Relaxed structures: CaCu4Zn4

The outermost plane of Cu on both faces of a (101) film of CaCu4Zn4 was replaced by Li, Mn or Au. The film has 27 atoms in its cell. They relaxed, at the in-plane lattice that an earlier step gave it.

A (101) film of CaCu4Zn4, about 11 Å thick (on the ordered crystal's own axes), relaxed in PBEsol:
27
Lattice="6.1795 0 0 -0.7368 6.1354 0 0 0 23.5477" pbc="T T F"
Cu 2.583 2.006 6.736
Zn 3.373 4.333 6.815
Zn 0.163 1.891 7.127
Cu 4.293 0.45 7.622
Ca 0.555 5.087 7.999
Cu 4.368 2.716 8.324
Zn 2.009 2.176 9.045
Zn 3.661 4.874 9.333
Cu 6.031 1.12 9.485
Cu 3.816 0.98 10.221
Zn 5.312 3.264 10.502
Zn 1.616 0.362 10.944
Cu 4.86 5.483 11.37
Ca 2.211 3.521 11.774
Cu 5.741 1.559 12.178
Zn 3.541 0.545 12.603
Zn 5.289 3.778 13.046
Cu 0.605 6.061 13.327
Cu 4.57 5.922 14.062
Zn 0.76 2.167 14.215
Zn 2.412 4.866 14.502
Cu 0.053 4.326 15.224
Ca 3.866 1.954 15.549
Cu 0.865 0.456 15.926
Zn 4.258 5.151 16.42
Zn 1.048 2.709 16.733
Cu 1.838 5.036 16.811

A (101) film of CaCu4Zn4, about 11 Å thick (on the ordered crystal's own axes), relaxed in r2SCAN:
27
Lattice="6.1795 0 0 -0.7368 6.1354 0 0 0 23.5477" pbc="T T F"
Cu 2.57 2.105 6.658
Zn 3.448 4.386 6.752
Zn 0.156 1.888 7.078
Cu 4.258 0.501 7.57
Ca 0.604 5.049 7.916
Cu 4.374 2.754 8.286
Zn 2.06 2.052 8.975
Zn 3.758 4.935 9.282
Cu -0.135 1.132 9.447
Cu 3.849 0.977 10.246
Zn 5.285 3.256 10.491
Zn 1.623 0.373 10.926
Cu 4.887 5.478 11.38
Ca 2.211 3.521 11.774
Cu 5.714 1.563 12.168
Zn 3.535 0.533 12.622
Zn 5.316 3.785 13.057
Cu 0.572 6.065 13.302
Cu 4.556 5.91 14.101
Zn 0.663 2.107 14.266
Zn 2.361 4.99 14.573
Cu 0.047 4.287 15.261
Ca 3.817 1.992 15.632
Cu 0.9 0.406 15.978
Zn 4.265 5.154 16.469
Zn 0.973 2.655 16.795
Cu 1.851 4.937 16.89

A (101) film of CaCu4Zn4, about 11 Å thick (on the ordered crystal's own axes), with Li for the outermost Cu, relaxed in PBEsol:
27
Lattice="6.1795 0 0 -0.7368 6.1354 0 0 0 23.0746" pbc="T T F"
Li 2.81 1.882 5.872
Zn 3.272 4.504 6.656
Zn 0.018 1.903 6.901
Cu 4.181 0.558 7.531
Ca 0.433 4.997 7.837
Cu 4.291 2.857 8.073
Zn 2.071 1.918 8.461
Zn 3.645 4.961 9.175
Cu -0.128 1.197 9.265
Cu 3.824 1.09 10.021
Zn 5.238 3.287 10.279
Zn 1.628 0.383 10.693
Cu 4.884 5.483 11.181
Ca 2.211 3.521 11.537
Cu 5.717 1.559 11.893
Zn 3.53 0.523 12.382
Zn 5.362 3.755 12.796
Cu 0.597 5.951 13.054
Cu 4.549 5.845 13.81
Zn 0.776 2.081 13.9
Zn 2.35 5.123 14.613
Cu 0.13 4.184 15.002
Ca 3.988 2.044 15.237
Cu 0.977 0.348 15.543
Zn 4.403 5.138 16.173
Zn 1.149 2.538 16.419
Li 1.612 5.159 17.203

A (101) film of CaCu4Zn4, about 11 Å thick (on the ordered crystal's own axes), with Li for the outermost Cu, relaxed in r2SCAN:
27
Lattice="6.1795 0 0 -0.7368 6.1354 0 0 0 23.0746" pbc="T T F"
Li 2.836 1.944 5.8
Zn 3.463 4.564 6.551
Zn -0.011 1.866 6.866
Cu 4.142 0.578 7.483
Ca 0.572 4.941 7.783
Cu 4.267 2.874 8.042
Zn 2.064 1.852 8.4
Zn 3.79 5.014 9.119
Cu -0.132 1.183 9.24
Cu 3.812 1.078 9.995
Zn 5.237 3.28 10.258
Zn 1.617 0.412 10.703
Cu 4.909 5.473 11.201
Ca 2.211 3.521 11.537
Cu 5.691 1.569 11.873
Zn 3.541 0.494 12.371
Zn 5.363 3.761 12.817
Cu 0.609 5.963 13.079
Cu 4.554 5.858 13.834
Zn 0.631 2.028 13.956
Zn 2.357 5.19 14.675
Cu 0.154 4.167 15.032
Ca 3.849 2.1 15.292
Cu 1.016 0.328 15.592
Zn 4.432 5.176 16.209
Zn 0.958 2.477 16.524
Li 1.585 5.098 17.275

A (101) film of CaCu4Zn4, about 11 Å thick (on the ordered crystal's own axes), with Mn for the outermost Cu, spin-polarized, relaxed in PBEsol:
27
Lattice="6.1795 0 0 -0.7368 6.1354 0 0 0 23.0746" pbc="T T F"
Mn 2.714 1.908 6.259
Zn 3.301 4.416 6.575
Zn 0.156 1.88 6.871
Cu 4.331 0.471 7.446
Ca 0.511 5.069 7.792
Cu 4.358 2.777 8.051
Zn 2.028 2.125 8.71
Zn 3.653 4.884 9.122
Cu -0.138 1.168 9.26
Cu 3.817 1.013 9.979
Zn 5.276 3.265 10.275
Zn 1.612 0.4 10.722
Cu 4.861 5.487 11.14
Ca 2.211 3.521 11.537
Cu 5.739 1.555 11.935
Zn 3.546 0.506 12.352
Zn 5.325 3.777 12.8
Cu 0.604 6.029 13.096
Cu 4.559 5.873 13.815
Zn 0.768 2.157 13.953
Zn 2.393 4.917 14.365
Cu 0.063 4.265 15.023
Ca 3.91 1.973 15.283
Cu 0.827 0.435 15.629
Zn 4.265 5.162 16.203
Zn 1.12 2.625 16.5
Mn 1.707 5.134 16.815

A (101) film of CaCu4Zn4, about 11 Å thick (on the ordered crystal's own axes), with Mn for the outermost Cu, spin-polarized, relaxed in r2SCAN:
27
Lattice="6.1795 0 0 -0.7368 6.1354 0 0 0 23.0746" pbc="T T F"
Mn 2.732 1.932 6.076
Zn 3.404 4.47 6.502
Zn 0.136 1.813 6.809
Cu 4.273 0.501 7.427
Ca 0.577 5.002 7.724
Cu 4.374 2.807 7.997
Zn 2.09 1.982 8.614
Zn 3.768 4.921 9.075
Cu -0.12 1.187 9.22
Cu 3.847 0.991 9.993
Zn 5.241 3.25 10.269
Zn 1.611 0.428 10.712
Cu 4.885 5.482 11.151
Ca 2.211 3.521 11.537
Cu 5.716 1.56 11.923
Zn 3.547 0.478 12.362
Zn 5.36 3.792 12.806
Cu 0.574 6.051 13.082
Cu 4.541 5.854 13.855
Zn 0.653 2.12 14
Zn 2.332 5.06 14.46
Cu 0.047 4.235 15.078
Ca 3.844 2.04 15.35
Cu 0.884 0.405 15.648
Zn 4.285 5.229 16.265
Zn 1.017 2.572 16.573
Mn 1.689 5.109 16.999

A (101) film of CaCu4Zn4, about 11 Å thick (on the ordered crystal's own axes), with Au for the outermost Cu, relaxed in PBEsol:
27
Lattice="6.1795 0 0 -0.7368 6.1354 0 0 0 23.0746" pbc="T T F"
Au 2.535 1.897 6.393
Zn 3.473 4.289 6.528
Zn 0.064 1.848 6.791
Cu 4.363 0.362 7.4
Ca 0.561 5.115 7.739
Cu 4.392 2.665 8.12
Zn 1.985 2.254 8.858
Zn 3.589 4.785 9.101
Cu 6.034 1.116 9.239
Cu 3.797 0.922 9.942
Zn 5.337 3.255 10.278
Zn 1.6 0.36 10.722
Cu 4.83 5.487 11.103
Ca 2.211 3.521 11.537
Cu 5.771 1.554 11.972
Zn 3.558 0.546 12.353
Zn 5.264 3.787 12.796
Cu 0.624 6.12 13.133
Cu 4.566 5.926 13.836
Zn 0.832 2.256 13.974
Zn 2.436 4.788 14.216
Cu 0.029 4.377 14.955
Ca 3.86 1.927 15.335
Cu 0.795 0.544 15.675
Zn 4.357 5.194 16.283
Zn 0.948 2.753 16.547
Au 1.886 5.145 16.681

A (101) film of CaCu4Zn4, about 11 Å thick (on the ordered crystal's own axes), with Au for the outermost Cu, relaxed in r2SCAN:
27
Lattice="6.1795 0 0 -0.7368 6.1354 0 0 0 23.0746" pbc="T T F"
Au 2.522 1.953 6.333
Zn 3.547 4.308 6.474
Zn 0.053 1.839 6.729
Cu 4.349 0.378 7.354
Ca 0.593 5.089 7.667
Cu 4.41 2.676 8.085
Zn 2.023 2.202 8.824
Zn 3.636 4.808 9.064
Cu -0.13 1.122 9.2
Cu 3.823 0.913 9.949
Zn 5.304 3.235 10.276
Zn 1.605 0.384 10.712
Cu 4.852 5.486 11.097
Ca 2.211 3.521 11.537
Cu 5.748 1.555 11.978
Zn 3.553 0.523 12.363
Zn 5.296 3.806 12.799
Cu 0.598 6.128 13.125
Cu 4.551 5.919 13.874
Zn 0.785 2.234 14.011
Zn 2.398 4.839 14.251
Cu 0.011 4.366 14.99
Ca 3.828 1.953 15.408
Cu 0.809 0.528 15.721
Zn 4.368 5.202 16.345
Zn 0.874 2.733 16.601
Au 1.899 5.088 16.741
